Relaxed structures: BaO

Hydrostatic pressure was applied to BaO. The atoms and the lattice relaxed at each pressure.

BaO (P63/mmc), relaxed in PBEsol (Quantum ESPRESSO):
{"group": "P6_3/mmc", "cell": {"a": 4.509, "c": 5.535}, "sites": [["Ba", "2d", "1/3", "2/3", 0.75], ["O", "2c", "1/3", "2/3", 0.25]]}

BaO (P63/mmc), at 2 GPa, relaxed in r2SCAN (VASP):
{"group": "P6_3/mmc", "cell": {"a": 4.489, "c": 5.523}, "sites": [["Ba", "2d", "1/3", "2/3", 0.75], ["O", "2c", "1/3", "2/3", 0.25]]}

BaO (P63/mmc), at 2 GPa, relaxed in PBEsol (Quantum ESPRESSO):
{"group": "P6_3/mmc", "cell": {"a": 4.461, "c": 5.485}, "sites": [["Ba", "2d", "1/3", "2/3", 0.75], ["O", "2c", "1/3", "2/3", 0.25]]}

BaO (P63/mmc), at 4 GPa, relaxed in r2SCAN (VASP):
{"group": "P6_3/mmc", "cell": {"a": 4.446, "c": 5.478}, "sites": [["Ba", "2d", "1/3", "2/3", 0.75], ["O", "2c", "1/3", "2/3", 0.25]]}

BaO (P63/mmc), at 4 GPa, relaxed in PBEsol (Quantum ESPRESSO):
{"group": "P6_3/mmc", "cell": {"a": 4.42, "c": 5.441}, "sites": [["Ba", "2d", "1/3", "2/3", 0.75], ["O", "2c", "1/3", "2/3", 0.25]]}

BaO (P63/mmc), at 6 GPa, relaxed in r2SCAN (VASP):
{"group": "P6_3/mmc", "cell": {"a": 4.408, "c": 5.438}, "sites": [["Ba", "2d", "1/3", "2/3", 0.75], ["O", "2c", "1/3", "2/3", 0.25]]}

BaO (P63/mmc), at 6 GPa, relaxed in PBEsol (Quantum ESPRESSO):
{"group": "P6_3/mmc", "cell": {"a": 4.384, "c": 5.401}, "sites": [["Ba", "2d", "1/3", "2/3", 0.75], ["O", "2c", "1/3", "2/3", 0.25]]}
